Relaxed structures: Mn3GaN

In Mn3GaN, every Mn atom was replaced by Cr, Fe or Cd. Each began in the structure of Mn3GaN, and the atoms and the lattice relaxed within its symmetry.

Mn3GaN (Pm-3m), spin-polarized, relaxed in PBE (VASP):
{"group": "Pm-3m", "cell": {"a": 3.773}, "sites": [["Ga", "1a", 0, 0, 0], ["Mn", "3c", 0, 0.5, 0.5], ["N", "1b", 0.5, 0.5, 0.5]]}

Mn3GaN (Pm-3m), spin-polarized, relaxed in RPBE (Quantum ESPRESSO):
{"group": "Pm-3m", "cell": {"a": 3.799}, "sites": [["Ga", "1a", 0, 0, 0], ["Mn", "3c", 0, 0.5, 0.5], ["N", "1b", 0.5, 0.5, 0.5]]}

Mn3GaN (Pm-3m), spin-polarized, relaxed in r2SCAN (VASP) (doubtful):
{"group": "Pm-3m", "cell": {"a": 4.005}, "sites": [["Ga", "1a", 0, 0, 0], ["Mn", "3c", 0, 0.5, 0.5], ["N", "1b", 0.5, 0.5, 0.5]]}

Fe3GaN (Pm-3m), spin-polarized, relaxed in PBE (VASP):
{"group": "Pm-3m", "cell": {"a": 3.793}, "sites": [["Fe", "3c", 0, 0.5, 0.5], ["Ga", "1a", 0, 0, 0], ["N", "1b", 0.5, 0.5, 0.5]]}

Fe3GaN (Pm-3m), spin-polarized, relaxed in r2SCAN (VASP):
{"group": "Pm-3m", "cell": {"a": 3.793}, "sites": [["Fe", "3c", 0, 0.5, 0.5], ["Ga", "1a", 0, 0, 0], ["N", "1b", 0.5, 0.5, 0.5]]}

Cd3GaN (Pm-3m), unstable to distortion according to a learned potential, relaxed in PBE (VASP):
{"group": "Pm-3m", "cell": {"a": 4.653}, "sites": [["Cd", "3c", 0, 0.5, 0.5], ["Ga", "1a", 0, 0, 0], ["N", "1b", 0.5, 0.5, 0.5]]}

Cd3GaN (Pm-3m), unstable to distortion according to a learned potential, relaxed in RPBE (Quantum ESPRESSO):
{"group": "Pm-3m", "cell": {"a": 4.68}, "sites": [["Cd", "3c", 0, 0.5, 0.5], ["Ga", "1a", 0, 0, 0], ["N", "1b", 0.5, 0.5, 0.5]]}

Cd3GaN (Pm-3m), unstable to distortion according to a learned potential, relaxed in r2SCAN (VASP):
{"group": "Pm-3m", "cell": {"a": 4.594}, "sites": [["Cd", "3c", 0, 0.5, 0.5], ["Ga", "1a", 0, 0, 0], ["N", "1b", 0.5, 0.5, 0.5]]}
